Tetragonal Ca2Pt2Pd2P3 from first principles

The starting structure is a calculated one, made by putting other elements into a structure from the Materials Project or the Crystallography Open Database and relaxing it with the learned potential PET-OMat.

How was it computed?
We optimised the atoms and lattice with plane-wave PBEsol in our DFT code, keeping the symmetry. We then ran the hybrid HSE06 (our DFT code) on the result. For comparison we relaxed it with the machine-learned potential PET-MAD-S 1.6.

Computing times, on virtual CPUs of a shared AMD EPYC server
Method | k-points | One run
PBEsol (our DFT code) | 8×8×8 | 2.4 min on 1 CPU
r2SCAN (VASP) | 8×8×8 | not given
HSE06 (our DFT code) | 8×8×8 | 2.7 min on 12 CPUs
PET-MAD-S 1.6 | n/a | under 1 s on 1 CPU
One run is the wall time to compute the 9-atom cell from scratch, at fixed geometry with those k-points, plus any analysis of its bands, orbitals and charges, which differs between methods.

The formation energy's elemental references include orthorhombic P. HSE06 tends to make a metal's bands too wide and its moments too large, so a GGA is often nearer to measurement. The density of states is a broadened average over interpolated bands, and can be 20% or more from the value at the Fermi level itself.

Where are the atoms?
data_Ca2Pt2Pd2P3
_symmetry_space_group_name_H-M 'I-4m2'
_symmetry_Int_Tables_number 119
_cell_length_a 4.084
_cell_length_b 4.084
_cell_length_c 18.874
_cell_angle_alpha 90
_cell_angle_beta 90
_cell_angle_gamma 90
loop_
_atom_site_label
_atom_site_fract_x
_atom_site_fract_y
_atom_site_fract_z
P1 0 0.5 0.25
P2 0 0 0.0734
Ca1 0 0 0.3713
Pd1 0 0.5 0.0007
Pt1 0 0 0.195

What does the calculation predict?
Formation energy (eV/atom): PBEsol gives −1.004, PET-MAD-S 1.6 gives −1.055
Volume per atom (Å³): PBEsol gives 17.49, PET-MAD-S 1.6 gives 17.88
Bulk modulus (GPa): PBEsol gives 132, PET-MAD-S 1.6 gives 116
Density of states at E_F (states/eV per atom): PBEsol gives 0.41, HSE06 gives 0.25
Shear modulus (GPa): PBEsol gives 42, PET-MAD-S 1.6 gives 39
Debye temperature from elasticity (K): PBEsol gives 291, PET-MAD-S 1.6 gives 284
Highest phonon at Γ (cm⁻¹): PBEsol gives 411, PET-MAD-S 1.6 gives 387

It has no band gap in PBEsol. It has none in HSE06 either.

What is known of its stability?
At 0 K, PBEsol finds no imaginary vibration at the zone centre.